Relaxed structures: HfTiN2

Hydrostatic pressure was applied to HfTiN2. The atoms and the lattice relaxed at each pressure.

HfTiN2 (Pmmn), at 1.5 GPa, relaxed in PBE (VASP):
{"group": "Pmmn", "origin": 2, "cell": {"a": 3.056, "b": 5.293, "c": 5.257}, "sites": [["Hf", "2a", 0.25, 0.25, 0.0859], ["N", "4e", 0.25, 0.0024, 0.7416], ["Ti", "2b", 0.25, 0.75, 0.4173]]}

HfTiN2 (Pmmn), at 3 GPa, relaxed in PBE (VASP):
{"group": "Pmmn", "origin": 2, "cell": {"a": 3.051, "b": 5.283, "c": 5.247}, "sites": [["Hf", "2a", 0.25, 0.25, 0.0859], ["N", "4e", 0.25, 0.0024, 0.7414], ["Ti", "2b", 0.25, 0.75, 0.4173]]}

HfTiN2 (Pmmn), at 4.5 GPa, relaxed in PBE (VASP):
{"group": "Pmmn", "origin": 2, "cell": {"a": 3.045, "b": 5.274, "c": 5.237}, "sites": [["Hf", "2a", 0.25, 0.25, 0.0859], ["N", "4e", 0.25, 0.0025, 0.7412], ["Ti", "2b", 0.25, 0.75, 0.4173]]}
